Relaxed structures: Pb2SnTiO6

In Pb2SnTiO6, every Pb atom was replaced by Ge, Sr or Ba. Each began in the structure of Pb2SnTiO6, and the atoms and the lattice relaxed within its symmetry.

Ge2SnTiO6 (P4/mmm), unstable to distortion according to a learned potential, relaxed in PBE (GPAW):
{"group": "P4/mmm", "cell": {"a": 5.597, "c": 3.979}, "sites": [["Ge", "2f", 0, 0.5, 0], ["O", "1a", 0, 0, 0], ["O", "1c", 0.5, 0.5, 0], ["O", "4k", 0.2557, 0.2557, 0.5], ["Sn", "1b", 0, 0, 0.5], ["Ti", "1d", 0.5, 0.5, 0.5]]}

Ba2SnTiO6 (P4/mmm), held on the lattice of Pb2SnTiO6, relaxed in PBE (GPAW):
{"group": "P4/mmm", "cell": {"a": 5.707, "c": 4.058}, "sites": [["Ba", "2f", 0, 0.5, 0], ["O", "1a", 0, 0, 0], ["O", "1c", 0.5, 0.5, 0], ["O", "4k", 0.2563, 0.2563, 0.5], ["Sn", "1b", 0, 0, 0.5], ["Ti", "1d", 0.5, 0.5, 0.5]]}
